Relaxed structures: Mg3Zn4Se7

In Mg3Zn4Se7, every Zn atom was replaced by Cd or Hg. Each began in the structure of Mg3Zn4Se7, and the atoms and the lattice relaxed within its symmetry.

Mg3Zn4Se7 (R3m), relaxed in PBEsol:
{"group": "R3m", "cell": {"a": 4.062, "c": 70.221}, "sites": [["Mg", "3a", 0, 0, 0.0002], ["Mg", "3a", 0, 0, 0.2834], ["Mg", "3a", 0, 0, 0.717], ["Se", "3a", 0, 0, 0.0367], ["Se", "3a", 0, 0, 0.1786], ["Se", "3a", 0, 0, 0.3199], ["Se", "3a", 0, 0, 0.4662], ["Se", "3a", 0, 0, 0.6033], ["Se", "3a", 0, 0, 0.7536], ["Se", "3a", 0, 0, 0.891], ["Zn", "3a", 0, 0, 0.1438], ["Zn", "3a", 0, 0, 0.4315], ["Zn", "3a", 0, 0, 0.5686], ["Zn", "3a", 0, 0, 0.8562]]}

Mg3Zn4Se7 (R3m), relaxed in HSE12:
{"group": "R3m", "cell": {"a": 4.094, "c": 70.551}, "sites": [["Mg", "3a", 0, 0, 0.2836], ["Mg", "3a", 0, 0, 0.7162], ["Mg", "3a", 0, 0, 0.9999], ["Se", "3a", 0, 0, 0.1086], ["Se", "3a", 0, 0, 0.2471], ["Se", "3a", 0, 0, 0.3959], ["Se", "3a", 0, 0, 0.5342], ["Se", "3a", 0, 0, 0.6798], ["Se", "3a", 0, 0, 0.8214], ["Se", "3a", 0, 0, 0.9635], ["Zn", "3a", 0, 0, 0.1436], ["Zn", "3a", 0, 0, 0.4308], ["Zn", "3a", 0, 0, 0.5691], ["Zn", "3a", 0, 0, 0.8564]]}

Mg3Cd4Se7 (R3m), relaxed in PBEsol:
{"group": "R3m", "cell": {"a": 4.261, "c": 72.904}, "sites": [["Cd", "3a", 0, 0, 0.1425], ["Cd", "3a", 0, 0, 0.4273], ["Cd", "3a", 0, 0, 0.573], ["Cd", "3a", 0, 0, 0.8577], ["Mg", "3a", 0, 0, 0.2867], ["Mg", "3a", 0, 0, 0.7128], ["Mg", "3a", 0, 0, 0.9998], ["Se", "3a", 0, 0, 0.0351], ["Se", "3a", 0, 0, 0.1786], ["Se", "3a", 0, 0, 0.322], ["Se", "3a", 0, 0, 0.4634], ["Se", "3a", 0, 0, 0.6092], ["Se", "3a", 0, 0, 0.7481], ["Se", "3a", 0, 0, 0.8938]]}

Mg3Cd4Se7 (R3m), relaxed in HSE12:
{"group": "R3m", "cell": {"a": 4.282, "c": 73.367}, "sites": [["Cd", "3a", 0, 0, 0.1422], ["Cd", "3a", 0, 0, 0.4267], ["Cd", "3a", 0, 0, 0.573], ["Cd", "3a", 0, 0, 0.8576], ["Mg", "3a", 0, 0, 0.0001], ["Mg", "3a", 0, 0, 0.2874], ["Mg", "3a", 0, 0, 0.713], ["Se", "3a", 0, 0, 0.106], ["Se", "3a", 0, 0, 0.2523], ["Se", "3a", 0, 0, 0.3905], ["Se", "3a", 0, 0, 0.5369], ["Se", "3a", 0, 0, 0.6779], ["Se", "3a", 0, 0, 0.8214], ["Se", "3a", 0, 0, 0.965]]}

Mg3Cd4Se7 (R3m), relaxed in HSE06:
{"group": "R3m", "cell": {"a": 4.289, "c": 73.481}, "sites": [["Cd", "3a", 0, 0, 0.1422], ["Cd", "3a", 0, 0, 0.4266], ["Cd", "3a", 0, 0, 0.573], ["Cd", "3a", 0, 0, 0.8576], ["Mg", "3a", 0, 0, 0.0001], ["Mg", "3a", 0, 0, 0.2874], ["Mg", "3a", 0, 0, 0.713], ["Se", "3a", 0, 0, 0.106], ["Se", "3a", 0, 0, 0.2524], ["Se", "3a", 0, 0, 0.3904], ["Se", "3a", 0, 0, 0.5369], ["Se", "3a", 0, 0, 0.6778], ["Se", "3a", 0, 0, 0.8214], ["Se", "3a", 0, 0, 0.965]]}

Mg3Hg4Se7 (R3m), relaxed in PBEsol:
{"group": "R3m", "cell": {"a": 4.287, "c": 73.099}, "sites": [["Hg", "3a", 0, 0, 0.1423], ["Hg", "3a", 0, 0, 0.4268], ["Hg", "3a", 0, 0, 0.5736], ["Hg", "3a", 0, 0, 0.8579], ["Mg", "3a", 0, 0, 0.287], ["Mg", "3a", 0, 0, 0.7123], ["Mg", "3a", 0, 0, 0.9998], ["Se", "3a", 0, 0, 0.035], ["Se", "3a", 0, 0, 0.1785], ["Se", "3a", 0, 0, 0.3223], ["Se", "3a", 0, 0, 0.463], ["Se", "3a", 0, 0, 0.61], ["Se", "3a", 0, 0, 0.7476], ["Se", "3a", 0, 0, 0.8941]]}

Mg3Hg4Se7 (R3m), relaxed in HSE12:
{"group": "R3m", "cell": {"a": 4.299, "c": 73.459}, "sites": [["Hg", "3a", 0, 0, 0.1423], ["Hg", "3a", 0, 0, 0.4267], ["Hg", "3a", 0, 0, 0.5737], ["Hg", "3a", 0, 0, 0.8579], ["Mg", "3a", 0, 0, 0.2871], ["Mg", "3a", 0, 0, 0.7123], ["Mg", "3a", 0, 0, 0.9998], ["Se", "3a", 0, 0, 0.0349], ["Se", "3a", 0, 0, 0.1785], ["Se", "3a", 0, 0, 0.3222], ["Se", "3a", 0, 0, 0.4629], ["Se", "3a", 0, 0, 0.61], ["Se", "3a", 0, 0, 0.7474], ["Se", "3a", 0, 0, 0.8942]]}

Mg3Hg4Se7 (R3m), relaxed in HSE06:
{"group": "R3m", "cell": {"a": 4.307, "c": 73.587}, "sites": [["Hg", "3a", 0, 0, 0.1421], ["Hg", "3a", 0, 0, 0.4262], ["Hg", "3a", 0, 0, 0.5733], ["Hg", "3a", 0, 0, 0.8577], ["Mg", "3a", 0, 0, 0.0002], ["Mg", "3a", 0, 0, 0.2878], ["Mg", "3a", 0, 0, 0.7128], ["Se", "3a", 0, 0, 0.1058], ["Se", "3a", 0, 0, 0.2527], ["Se", "3a", 0, 0, 0.3899], ["Se", "3a", 0, 0, 0.5371], ["Se", "3a", 0, 0, 0.6777], ["Se", "3a", 0, 0, 0.8215], ["Se", "3a", 0, 0, 0.9651]]}

Mg3Cd4Se7 (R3m), held on the lattice of Mg3Zn4Se7, relaxed in r2SCAN:
{"group": "R3m", "cell": {"a": 4.083, "c": 70.385}, "sites": [["Cd", "3a", 0, 0, 0.1417], ["Cd", "3a", 0, 0, 0.4257], ["Cd", "3a", 0, 0, 0.5734], ["Cd", "3a", 0, 0, 0.8576], ["Mg", "3a", 0, 0, 0.0003], ["Mg", "3a", 0, 0, 0.2882], ["Mg", "3a", 0, 0, 0.7126], ["Se", "3a", 0, 0, 0.1057], ["Se", "3a", 0, 0, 0.2533], ["Se", "3a", 0, 0, 0.3896], ["Se", "3a", 0, 0, 0.5374], ["Se", "3a", 0, 0, 0.6776], ["Se", "3a", 0, 0, 0.8216], ["Se", "3a", 0, 0, 0.9653]]}

Mg3Cd4Se7 (R3m), held on the lattice of Mg3Zn4Se7, relaxed in PBEsol:
{"group": "R3m", "cell": {"a": 4.062, "c": 70.221}, "sites": [["Cd", "3a", 0, 0, 0.1425], ["Cd", "3a", 0, 0, 0.4269], ["Cd", "3a", 0, 0, 0.574], ["Cd", "3a", 0, 0, 0.8582], ["Mg", "3a", 0, 0, 0.2872], ["Mg", "3a", 0, 0, 0.7122], ["Mg", "3a", 0, 0, 0.9998], ["Se", "3a", 0, 0, 0.0348], ["Se", "3a", 0, 0, 0.1784], ["Se", "3a", 0, 0, 0.3222], ["Se", "3a", 0, 0, 0.4628], ["Se", "3a", 0, 0, 0.61], ["Se", "3a", 0, 0, 0.7471], ["Se", "3a", 0, 0, 0.8941]]}

Mg3Cd4Se7 (R3m), held on the lattice of Mg3Zn4Se7, relaxed in HSE12:
{"group": "R3m", "cell": {"a": 4.094, "c": 70.552}, "sites": [["Cd", "3a", 0, 0, 0.1424], ["Cd", "3a", 0, 0, 0.4266], ["Cd", "3a", 0, 0, 0.5742], ["Cd", "3a", 0, 0, 0.8582], ["Mg", "3a", 0, 0, 0.2874], ["Mg", "3a", 0, 0, 0.7119], ["Mg", "3a", 0, 0, 0.9998], ["Se", "3a", 0, 0, 0.0347], ["Se", "3a", 0, 0, 0.1785], ["Se", "3a", 0, 0, 0.3224], ["Se", "3a", 0, 0, 0.4626], ["Se", "3a", 0, 0, 0.6103], ["Se", "3a", 0, 0, 0.7468], ["Se", "3a", 0, 0, 0.8943]]}

Mg3Cd4Se7 (R3m), held on the lattice of Mg3Zn4Se7, relaxed in HSE06:
{"group": "R3m", "cell": {"a": 4.1, "c": 70.642}, "sites": [["Cd", "3a", 0, 0, 0.1418], ["Cd", "3a", 0, 0, 0.4258], ["Cd", "3a", 0, 0, 0.5734], ["Cd", "3a", 0, 0, 0.8576], ["Mg", "3a", 0, 0, 0.0003], ["Mg", "3a", 0, 0, 0.2881], ["Mg", "3a", 0, 0, 0.7126], ["Se", "3a", 0, 0, 0.1057], ["Se", "3a", 0, 0, 0.2532], ["Se", "3a", 0, 0, 0.3897], ["Se", "3a", 0, 0, 0.5374], ["Se", "3a", 0, 0, 0.6776], ["Se", "3a", 0, 0, 0.8215], ["Se", "3a", 0, 0, 0.9653]]}
